Crystal record: Ba2ZnPBi (Ima2)

This crystal was derived from Ba2ZnAsBi (Ima2; itself made from Ba2ZnBi2 by substitution) by replacing As by P.

Quantum ESPRESSO relaxed the cell in PBE, with SPMS 1.0 norm-conserving PBE pseudopotentials, cutoffs of 60 Ry for the orbitals and 240 Ry for the density, and Gaussian smearing of 0.02 eV. That geometry also served for the hybrid PBE0@PBE (GPAW). A copy was also relaxed with the machine-learned potential PET-OMat-S.

Computing times, on virtual CPUs of a shared server
Method | k-points | One run
PBE (Quantum ESPRESSO) | 5×5×5 | 4.1 min on 8 CPUs
PBE0@PBE (GPAW) | 3×3×3 | not given
PET-OMat-S | n/a | under 1 s on 1 CPU
One run is the wall time to compute the 10-atom cell from scratch, at fixed geometry with those k-points, plus any analysis of its bands, orbitals and charges, which differs between methods.

The PBE0@PBE k-mesh misses a band edge, which was reached by a step of 0.26 eV along the PBE bands. Spin-orbit coupling is left out of the properties listed below, though the crystal holds Bi. The formation energy's elemental references include orthorhombic P.

Method | Band gap (eV) | Formation energy (eV/atom) | Volume per atom (Å³)
PBE | 0.37 | −0.810 | 33.72
PBE0@PBE | 1.46 | n/a | n/a
PET-OMat-S | n/a | −0.765 | 34.12

In PBE the gap is direct.

At 0 K, PET-OMat-S finds it unstable against strain.

data_Ba2ZnPBi
_symmetry_space_group_name_H-M 'Ima2'
_symmetry_Int_Tables_number 46
_cell_length_a 6.848
_cell_length_b 7.097
_cell_length_c 13.876
_cell_angle_alpha 90
_cell_angle_beta 90
_cell_angle_gamma 90
loop_
_atom_site_label
_atom_site_fract_x
_atom_site_fract_y
_atom_site_fract_z
Zn1 0 0 0.2674
P1 0.25 0.1906 0.3559
Ba1 0.25 0.6827 0.3821
Ba2 0.25 0.2853 0.1075
Bi1 0.75 0.2162 0.1371